Triclinic PdRh3Ni4As2P2 from first principles

PdRh3Ni4As2P2 was built from Rh2Ni2AsP (P4mm) by replacing 25% of the Rh by Pd in an ordered pattern, then rearranging the Pd and Rh atoms into a pattern of space group P1.

Structure relaxed by r2SCAN in our DFT code. Also run on that structure: the hybrid HSE06 (our DFT code).

Computing times, on virtual CPUs of a shared Intel Xeon server
Method | k-points | One run
r2SCAN (our DFT code) | 6×6×5 | 3.1 min on 16 CPUs
r2SCAN (VASP) | 6×6×5 | not given
HSE06 (our DFT code) | 6×6×5 | 8.3 min on 16 CPUs
HSE12 (our DFT code) | 6×6×5 | 8.2 min on 16 CPUs
One run is the wall time to compute the 24-atom cell from scratch, at fixed geometry with those k-points, plus any analysis of its bands, orbitals and charges, which differs between methods.

The properties listed below are for a state with no moment on Ni. The formation energy's elemental references include orthorhombic P. HSE06 tends to make a metal's bands too wide and its moments too large, so a GGA is often nearer to measurement. The density of states is a broadened average over interpolated bands, and can be 20% or more from the value at the Fermi level itself.

The crystal is triclinic (P1). Its primitive cell in extended XYZ format, in Å:
24
Lattice="0.0008 3.5641 -5.9981 -0.009 -3.5622 -5.997 -7.123 -0.0098 -0.0048" pbc="T T T"
P -1.826 1.742 -4.652
P -5.311 -1.755 -4.608
P -1.823 -1.754 -4.611
P -5.31 1.745 -4.587
Ni -1.789 -0.011 -6.044
Ni -5.352 -0.005 -11.953
Ni -5.341 -0.005 -5.987
Ni -1.78 0.001 -0.013
Ni -7.128 -1.794 -5.983
Ni -3.576 1.777 -6.024
Ni -7.119 1.78 -5.958
Ni -3.568 -1.788 -6.041
As -7.091 0.024 -7.526
As -3.598 -0.034 -1.575
As -3.598 0.022 -7.589
As -7.091 -0.037 -1.559
Pd -0.02 0.002 -9.911
Pd -1.781 -1.781 -8.352
Rh -3.547 0 -3.941
Rh -3.546 -0.012 -9.945
Rh -0.018 0.007 -3.924
Rh -5.349 1.776 -8.364
Rh -1.778 1.779 -8.358
Rh -5.358 -1.783 -8.347

Formation energy (eV/atom): r2SCAN gives −0.528
Volume per atom (Å³): r2SCAN gives 12.68
Density of states within 0.4 eV of E_F (states/eV per atom): r2SCAN gives 0.35, HSE06 gives 0.25

It has no band gap in r2SCAN, and the states at the Fermi level are mainly Ni d and Rh d. It has none in HSE06 or HSE12 either.